Crystal record: Ga3AlN2P2 (R3m)

The starting structure is that of GaP (F-43m), with 1/4 of the Ga replaced by Al and 1/2 of the P replaced by N in one ordered arrangement.

Method
Our DFT code relaxed the cell in r2SCAN, with our DFT code's soft PAW datasets, plane waves to 500 eV, Gaussian smearing of 0.1 eV. A copy was also relaxed with PBEsol (our DFT code) and the machine-learned potential PET-OMat-S.

Computing times, on virtual CPUs of a shared AMD EPYC server
Method | k-points | One run
r2SCAN (our DFT code) | 12×12×12 | 2 min on 2 CPUs
r2SCAN (VASP) | 12×12×12 | not given
PBEsol (our DFT code) | 12×12×12 | 2.2 min on 1 CPU
rMGGAC (VASP) | 12×12×12 | not given
r2SCAN+SOC (our DFT code) | 12×12×12 | 2.9 min on 16 CPUs
HISS (our DFT code) | 11×11×11 | 57 s on 16 CPUs
HSE06 (our DFT code) | 11×11×11 | 79 s on 16 CPUs
PET-OMat-S | n/a | under 1 s on 1 CPU
One run is the wall time to compute the 8-atom cell from scratch, at fixed geometry with those k-points, plus any analysis of its bands, orbitals and charges, which differs between methods.

The formation energy's elemental references include orthorhombic P. The hardness isn't simulated, but is estimated as 0.151 times the shear modulus, by Teter's empirical rule. In tests on known covalent crystals, that was typically within 20% of the measured hardness, and at times 50% off. It leaves out the hardening of real samples by alloying, dopants and other defects. The density of states is a broadened average over interpolated bands, and can be 20% or more from the value at the Fermi level itself.

Structure
The crystal is trigonal (R3m). Its primitive cell in fractional coordinates:
a, b, c = 3.519, 3.519, 11.791 Å; α, β, γ = 90°, 98.58°, 120°
N 0.8759 0.938 0.8139
N 0.8774 0.4387 0.3161
Al 0.9855 0.4928 0.4783
P 0.3759 0.1879 0.5638
P 0.3769 0.6884 0.0653
Ga 0.9876 0.9938 0.9814
Ga 0.5098 0.2549 0.7647
Ga 0.511 0.7555 0.2665

Properties
Property | Method and value
Formation energy (eV/atom) | r2SCAN gives −0.391, PBEsol gives −0.310, PET-OMat-S gives −0.312
Bulk modulus (GPa) | PBEsol gives 111, PET-OMat-S gives 99
Vickers hardness estimate (GPa) | PBEsol gives 8.1, PET-OMat-S gives 8.6
Density of states within 0.4 eV of E_F (states/eV per atom) | r2SCAN gives 0.06, PBEsol gives 0.08

Stability
At 0 K, PBEsol finds no imaginary vibration at the zone centre.